Relaxed structures: WMoAl10

In WMoAl10, one Al atom in 40 (site 4 of 5) was replaced by Si or Zn. All runs used one cell of 48 atoms, in which the atoms and the lattice relaxed.

Si substituting for Al (site 4 of 5) in WMoAl10 (P312), 1 in 40, relaxed in PBEsol (VASP):
{"group": "P312", "cell": {"a": 9.747, "c": 8.809}, "sites": [["Al", "1c", "1/3", "2/3", 0], ["Al", "1d", "1/3", "2/3", 0.5], ["Al", "1f", "2/3", "1/3", 0.5], ["Al", "3j", 0.3353, 0.1676, 0], ["Al", "3j", 0.5001, 0.0002, 0], ["Al", "3k", 0.1665, 0.333, 0.5], ["Al", "3k", 0.3336, 0.1668, 0.5], ["Al", "6l", 0.0014, 0.1646, 0.7516], ["Al", "6l", 0.0023, 0.3358, 0.2494], ["Al", "6l", 0.1642, 0.4964, 0.7509], ["Al", "6l", 0.5028, 0.1666, 0.7503], ["Mo", "1e", "2/3", "1/3", 0], ["Mo", "3j", 0.1639, 0.3278, 0], ["Si", "1a", 0, 0, 0], ["W", "1b", 0, 0, 0.5], ["W", "3k", 0.0003, 0.5002, 0.5]]}

Zn substituting for Al (site 4 of 5) in WMoAl10 (P312), 1 in 40, relaxed in PBEsol (VASP):
{"group": "P312", "cell": {"a": 9.752, "c": 8.821}, "sites": [["Al", "1b", 0, 0, 0.5], ["Al", "1e", "2/3", "1/3", 0], ["Al", "1f", "2/3", "1/3", 0.5], ["Al", "3j", 0.1685, 0.3369, 0], ["Al", "3j", 0.3334, 0.1667, 0], ["Al", "3k", 0.0005, 0.5003, 0.5], ["Al", "3k", 0.1671, 0.3341, 0.5], ["Al", "6l", 0.1669, 0.0017, 0.7508], ["Al", "6l", 0.1679, 0.5039, 0.7532], ["Al", "6l", 0.3355, 0.0024, 0.2493], ["Al", "6l", 0.4978, 0.165, 0.7502], ["Mo", "1a", 0, 0, 0], ["Mo", "3j", 0.5022, 0.0044, 0], ["W", "1d", "1/3", "2/3", 0.5], ["W", "3k", 0.3331, 0.1665, 0.5], ["Zn", "1c", "1/3", "2/3", 0]]}
